Relaxed structures: AlGaN2

One point defect at a time was put into AlGaN2: N vacancy; N interstitial. The perfect cell has 32 atoms. Its lattice was held, and the atoms relaxed.

A neutral N interstitial in AlGaN2 (P-4m2), 32-atom cell, spin-polarized, relaxed in PBEsol:
33
Lattice="4.4236 -4.444 -4.444 4.4236 4.444 4.444 4.4236 -4.444 4.444" pbc="T T T"
N 3.344 -3.275 -1.177
N 7.713 -3.344 -1.107
Al 4.437 -4.375 -0.076
Al 8.758 -4.451 0
Ga 6.588 -2.178 -0.028
N 9.832 -7.767 1.083
N 7.703 -5.54 1.088
N 5.453 -3.264 1.086
N 9.784 -3.276 1.07
N 3.32 -1.088 1.097
N 7.743 -1.105 1.081
N 5.518 1.026 1.102
Al 8.791 -6.625 2.174
Ga 6.553 -4.435 2.199
Ga 10.864 -4.338 2.241
Al 4.349 -2.209 2.178
Al 8.773 -2.186 2.201
Ga 2.164 0.02 2.171
Ga 6.647 -0.034 2.229
Al 4.611 2.02 2.416
N 9.832 -5.534 3.316
N 7.725 -3.299 3.333
N 5.36 -1.077 3.268
N 9.877 -1.093 3.257
N 5.518 3.335 3.41
Ga 6.441 -2.249 4.331
Al 13.212 -4.453 4.416
Al 8.789 -4.424 4.446
Ga 10.976 -2.207 4.427
Ga 6.647 2.207 4.47
N 7.317 -0.781 5.218
N 8.52 -1.234 5.671
N 7.725 1.104 7.735
